Relaxed structures: FeNi2

In FeNi2, every Fe atom was replaced by Mn or Pt. Each began in the structure of FeNi2, and the atoms and the lattice relaxed within its symmetry.

PtNi2 (I4/mmm), held on the lattice of FeNi2, spin-polarized, relaxed in PBEsol:
{"group": "I4/mmm", "cell": {"a": 2.472, "c": 10.44}, "sites": [["Ni", "4e", 0, 0, 0.1748], ["Pt", "2b", 0, 0, 0.5]]}
